Relaxed structures: FeCo2PtN

One point defect at a time was put into FeCo2PtN: Fe-on-Pt antisite; H interstitial. The perfect cell has 30 atoms. Its lattice was held, and the atoms relaxed.

FeCo2PtN (P4/mmm), spin-polarized, relaxed in r2SCAN:
{"group": "P4/mmm", "cell": {"a": 3.764, "c": 3.898}, "sites": [["Co", "2e", 0, 0.5, 0.5], ["Fe", "1a", 0, 0, 0], ["N", "1b", 0, 0, 0.5], ["Pt", "1c", 0.5, 0.5, 0]]}

A neutral Fe-on-Pt antisite in FeCo2PtN (P4/mmm), 30-atom cell, spin-polarized, relaxed in r2SCAN:
{"group": "C2/m", "cell": {"a": 10.837, "b": 7.529, "c": 8.657, "beta": 110.22}, "sites": [["Co", "4e", 0.25, 0.25, 0], ["Co", "4i", 0.0823, 0, 0.8244], ["Co", "4i", 0.0834, 0.5, 0.8338], ["Co", "4i", 0.245, 0, 0.4996], ["Co", "8j", 0.0809, 0.245, 0.3379], ["Fe", "2c", 0, 0, 0.5], ["Fe", "4g", 0, 0.2501, 0], ["Fe", "8j", 0.1654, 0.2475, 0.665], ["N", "4f", 0.25, 0.25, 0.5], ["N", "8j", 0.0834, 0.2504, "5/6"], ["Pt", "2d", 0, 0.5, 0.5], ["Pt", "4i", 0.165, 0, 0.1683], ["Pt", "4i", 0.1674, 0.5, 0.1689]]}

A neutral Fe-on-Pt antisite in FeCo2PtN (P4/mmm), 30-atom cell, spin-polarized, relaxed in PBEsol:
{"group": "C2/m", "cell": {"a": 10.684, "b": 7.484, "c": 8.494, "beta": 109.4}, "sites": [["Co", "4e", 0.25, 0.25, 0], ["Co", "4i", 0.0821, 0, 0.825], ["Co", "4i", 0.0832, 0.5, 0.8345], ["Co", "4i", 0.2434, 0, 0.5004], ["Co", "8j", 0.0812, 0.2447, 0.3378], ["Fe", "2c", 0, 0, 0.5], ["Fe", "4g", 0, 0.2504, 0], ["Fe", "8j", 0.1631, 0.2444, 0.6629], ["N", "4f", 0.25, 0.25, 0.5], ["N", "8j", 0.0834, 0.2498, 0.8328], ["Pt", "2d", 0, 0.5, 0.5], ["Pt", "4i", 0.1665, 0, 0.1689], ["Pt", "4i", 0.167, 0.5, 0.1681]]}

A neutral H interstitial in FeCo2PtN (P4/mmm), 30-atom cell, spin-polarized, relaxed in r2SCAN:
{"group": "C2/m", "cell": {"a": 10.837, "b": 7.529, "c": 8.657, "beta": 110.22}, "sites": [["Co", "2c", 0, 0, 0.5], ["Co", "2d", 0, 0.5, 0.5], ["Co", "4g", 0, 0.2473, 0], ["Co", "4i", 0.1665, 0, 0.1667], ["Co", "4i", 0.1685, 0.5, 0.1687], ["Co", "8j", 0.1663, 0.2499, 0.6665], ["Fe", "4e", 0.25, 0.25, 0], ["Fe", "8j", 0.0842, 0.2486, 0.3344], ["H", "2b", 0, 0.5, 0], ["N", "4h", 0, 0.25, 0.5], ["N", "8j", 0.1675, 0.249, 0.1676], ["Pt", "4i", 0.0835, 0, 0.8336], ["Pt", "4i", 0.0837, 0.5, 0.8316], ["Pt", "4i", 0.2496, 0.5, 0.4994]]}

A neutral H interstitial in FeCo2PtN (P4/mmm), 30-atom cell, spin-polarized, relaxed in PBEsol:
{"group": "C2/m", "cell": {"a": 10.684, "b": 7.484, "c": 8.494, "beta": 109.4}, "sites": [["Co", "2c", 0, 0, 0.5], ["Co", "2d", 0, 0.5, 0.5], ["Co", "4g", 0, 0.2461, 0], ["Co", "4i", 0.1659, 0, 0.1664], ["Co", "4i", 0.1691, 0.5, 0.1692], ["Co", "8j", 0.1666, 0.2491, 0.666], ["Fe", "4e", 0.25, 0.25, 0], ["Fe", "8j", 0.0841, 0.2489, 0.3343], ["H", "2b", 0, 0.5, 0], ["N", "4h", 0, 0.25, 0.5], ["N", "8j", 0.1674, 0.2492, 0.1674], ["Pt", "4i", 0.0835, 0, 0.8331], ["Pt", "4i", 0.0844, 0.5, 0.8303], ["Pt", "4i", 0.2496, 0.5, 0.4999]]}
